Trigonal Li2NbVF6 from first principles

Li2NbVF6 was built from LiVF3 (R3c) by replacing 50% of the V by Nb in an ordered pattern.

Method
We optimised the atoms and lattice with plane-wave PBEsol in Quantum ESPRESSO, keeping the symmetry. We then ran PBEsol+U (VASP; U = 4 eV on V d) and r2SCAN (Quantum ESPRESSO) on the result. For comparison we relaxed it with the machine-learned potential PET-OMat-S.

Computing times, on virtual CPUs of a shared server
Method | k-points | One run
PBEsol (Quantum ESPRESSO) | 6×6×6 | 2.6 min on 2 CPUs
PBEsol+U (VASP) | 6×6×6 | not given
r2SCAN (Quantum ESPRESSO) | 6×6×6 | 7.1 min on 6 CPUs
PET-OMat-S | n/a | under 1 s on 1 CPU
One run is the wall time to compute the 10-atom cell from scratch, at fixed geometry with those k-points, plus any analysis of its bands, orbitals and charges, which differs between methods.

The properties listed below are for a state without spin. A further run found that under PBEsol a magnetic state lies lower, so the missing moment comes from the set-up and isn't that functional's prediction.

Properties
Property | Method and value
Band gap (eV) | PBEsol gives 0.43, PBEsol+U gives 0.12, r2SCAN gives 0.48
Formation energy (eV/atom) | PBEsol gives −2.224
Volume per atom (Å³) | PBEsol gives 10.23, PET-OMat-S gives 12.26
Harmonic-mean electron mass (m_e) | PBEsol gives 2.725, r2SCAN gives 7.712

In PBEsol the gap is indirect; the valence edge is mainly V d and Nb d; the conduction edge is mainly V d and Nb d.

Stability
At 0 K, PET-OMat-S finds it unstable against strain.

Structure
The crystal is trigonal (R3). Its primitive cell in fractional coordinates:
a, b, c = 5.545, 5.545, 5.545 Å; α, β, γ = 53.51°, 53.51°, 53.51°
Li 0.2434 0.2434 0.2434
Li 0.6788 0.6788 0.6788
F 0.847 0.4217 0.0324
F 0.8452 0.2567 0.622
F 0.622 0.8452 0.2567
F 0.0324 0.847 0.4217
F 0.4217 0.0324 0.847
F 0.2567 0.622 0.8452
Nb 0.4593 0.4593 0.4593
V 0.0033 0.0033 0.0033

Nb has 6 F at 2.07 to 2.21 Å; V has 6 F at 2.01 to 2.10 Å.